Relaxed structures: GaP

In GaP, every Ga atom was replaced by B, Al or In. Each began in the structure of GaP, and the atoms and the lattice relaxed within its symmetry.

AlP (F-43m), held on the lattice of GaP, relaxed in LDA (VASP):
{"group": "F-43m", "cell": {"a": 5.396}, "sites": [["Al", "4a", 0, 0, 0], ["P", "4c", 0.25, 0.25, 0.25]]}
